Relaxed structures: SnGe7Se5Te3

Biaxial strain was applied to SnGe7Se5Te3 in the (001) plane. Positive strain is tensile. Indices refer to the conventional cell of the ordered crystal (Pm). The atoms and the rest of the lattice relaxed, so that the only stress is the imposed one.

SnGe7Se5Te3 (Pm), +1.5% biaxial strain in the (001) plane, relaxed in rev-vdW-DF2 (Quantum ESPRESSO):
{"group": "Pm", "cell": {"a": 8.955, "b": 4.124, "c": 12.285, "beta": 111.37}, "sites": [["Ge", "1a", 0.0148, 0, 0.1404], ["Ge", "1a", 0.1044, 0, 0.6135], ["Ge", "1a", 0.6262, 0, 0.6344], ["Ge", "1b", 0.3723, 0.5, 0.3753], ["Ge", "1b", 0.5066, 0.5, 0.8731], ["Ge", "1b", 0.8782, 0.5, 0.3757], ["Ge", "1b", 0.9734, 0.5, 0.8668], ["Se", "1a", 0.176, 0, 0.3605], ["Se", "1a", 0.6834, 0, 0.3609], ["Se", "1a", 0.6848, 0, 0.8576], ["Se", "1b", 0.8176, 0.5, 0.6449], ["Se", "1b", 0.8328, 0.5, 0.1548], ["Sn", "1a", 0.5285, 0, 0.1199], ["Te", "1a", 0.1772, 0, 0.8517], ["Te", "1b", 0.2977, 0.5, 0.1358], ["Te", "1b", 0.3261, 0.5, 0.6348]]}

SnGe7Se5Te3 (Pm), +3% biaxial strain in the (001) plane, relaxed in rev-vdW-DF2 (Quantum ESPRESSO):
{"group": "Pm", "cell": {"a": 9.087, "b": 4.185, "c": 12.224, "beta": 111.69}, "sites": [["Ge", "1a", 0.4937, 0, 0.3876], ["Ge", "1a", 0.8736, 0, 0.8601], ["Ge", "1a", 0.9919, 0, 0.3682], ["Ge", "1b", 0.1058, 0.5, 0.1344], ["Ge", "1b", 0.5024, 0.5, 0.6235], ["Ge", "1b", 0.6356, 0.5, 0.1246], ["Ge", "1b", 0.9954, 0.5, 0.6225], ["Se", "1a", 0.3278, 0, 0.6391], ["Se", "1a", 0.8196, 0, 0.6394], ["Se", "1a", 0.8261, 0, 0.1438], ["Se", "1b", 0.1681, 0.5, 0.3567], ["Se", "1b", 0.6814, 0.5, 0.8449], ["Sn", "1a", 0.4067, 0, 0.8803], ["Te", "1a", 0.32, 0, 0.1491], ["Te", "1b", 0.1649, 0.5, 0.8628], ["Te", "1b", 0.6871, 0.5, 0.3632]]}

SnGe7Se5Te3 (Pm), +4.5% biaxial strain in the (001) plane, relaxed in rev-vdW-DF2 (Quantum ESPRESSO):
{"group": "Pm", "cell": {"a": 9.219, "b": 4.246, "c": 12.141, "beta": 112.04}, "sites": [["Ge", "1a", 0.4966, 0, 0.3887], ["Ge", "1a", 0.8746, 0, 0.8615], ["Ge", "1a", 0.9905, 0, 0.3702], ["Ge", "1b", 0.1036, 0.5, 0.1351], ["Ge", "1b", 0.5043, 0.5, 0.6236], ["Ge", "1b", 0.6382, 0.5, 0.1207], ["Ge", "1b", 0.9924, 0.5, 0.6197], ["Se", "1a", 0.335, 0, 0.6399], ["Se", "1a", 0.823, 0, 0.6394], ["Se", "1a", 0.8251, 0, 0.1441], ["Se", "1b", 0.1621, 0.5, 0.3583], ["Se", "1b", 0.6865, 0.5, 0.8456], ["Sn", "1a", 0.4048, 0, 0.8816], ["Te", "1a", 0.313, 0, 0.15], ["Te", "1b", 0.1676, 0.5, 0.8613], ["Te", "1b", 0.6825, 0.5, 0.3602]]}

SnGe7Se5Te3 (Pm), +4.5% biaxial strain in the (001) plane, other dimensions held, relaxed in rev-vdW-DF2 (Quantum ESPRESSO):
{"group": "Pm", "cell": {"a": 9.219, "b": 4.246, "c": 12.389, "beta": 111.66}, "sites": [["Ge", "1a", 0.0143, 0, 0.1432], ["Ge", "1a", 0.111, 0, 0.616], ["Ge", "1a", 0.6267, 0, 0.6354], ["Ge", "1b", 0.3679, 0.5, 0.3741], ["Ge", "1b", 0.51, 0.5, 0.872], ["Ge", "1b", 0.8771, 0.5, 0.3732], ["Ge", "1b", 0.971, 0.5, 0.8632], ["Se", "1a", 0.1806, 0, 0.36], ["Se", "1a", 0.6791, 0, 0.8553], ["Se", "1a", 0.6913, 0, 0.359], ["Se", "1b", 0.81, 0.5, 0.6451], ["Se", "1b", 0.8399, 0.5, 0.1562], ["Sn", "1a", 0.5251, 0, 0.1221], ["Te", "1a", 0.1684, 0, 0.8508], ["Te", "1b", 0.3039, 0.5, 0.1375], ["Te", "1b", 0.3237, 0.5, 0.6371]]}
